Crystal record: La3YBi3Sb (Amm2)

This crystal was modelled from La3YSb4 (Cmmm) by replacing 75% of the Sb by Bi in an ordered pattern.

Method
VASP relaxed the cell in r2SCAN, with PBE PAW potentials (Y_sv, Sb, La, Bi_d), a 450 eV cutoff, Gaussian smearing of 0.1 eV. A copy was also relaxed with PBEsol (VASP) and the machine-learned potential PET-OMat-S.

Computing times, on virtual CPUs of a shared Intel Xeon server
Method | k-points | One run
r2SCAN (VASP) | 5×5×9 | 3.4 min on 8 CPUs
PBEsol (VASP) | 5×5×9 | 2.7 min on 4 CPUs
MVS (VASP) | 5×5×9 | 10 min on 2 CPUs
HSE06 (VASP) | 4×4×8 | 17 min on 16 CPUs
PET-OMat-S | n/a | under 1 s on 1 CPU
One run is the wall time to compute the 8-atom cell from scratch, at fixed geometry with those k-points, plus any analysis of its bands, orbitals and charges, which differs between methods. HSE06 (VASP) takes its exact exchange from every second k-point along each axis.

The density of states is a broadened average over interpolated bands, and can be 20% or more from the value at the Fermi level itself. The k-mesh alone can make changes of about 3% in the density of states, so its trend here is hardly resolved.

Structure
The crystal is orthorhombic (Amm2). Its primitive cell in fractional coordinates:
a, b, c = 8.02, 8.02, 4.635 Å; α, β, γ = 90°, 90°, 109.43°
Y 0.4967 0.4967 0
Sb 0.2583 0.2583 0.5
Bi 0.7416 0.7416 0.5
Bi 0.7459 0.2542 0
Bi 0.2542 0.7459 0
La 0.0028 0.0028 0
La 0.0017 0.4988 0.5
La 0.4988 0.0017 0.5

Properties
Property | r2SCAN | PBEsol | PET-OMat-S
Formation energy (eV/atom) | −1.324 | −1.078 | −1.049
Volume per atom (Å³) | 35.14 | 33.56 | 35.21
Bulk modulus (GPa) | n/a | n/a | 49
Density of states within 0.4 eV of E_F (states/eV per atom) | 0.12 | 0.20 | n/a

It has no band gap in r2SCAN, and the states at the Fermi level are mainly Bi p and La d. It has none in HSE06 either. r2SCAN in the program GPAW has no result, as it didn't converge within the allowed steps. PBEsol in the program GPAW has no result, as it didn't converge within the allowed steps.

Stability
At 0 K, PET-OMat-S finds no imaginary vibration in a supercell of 64 atoms.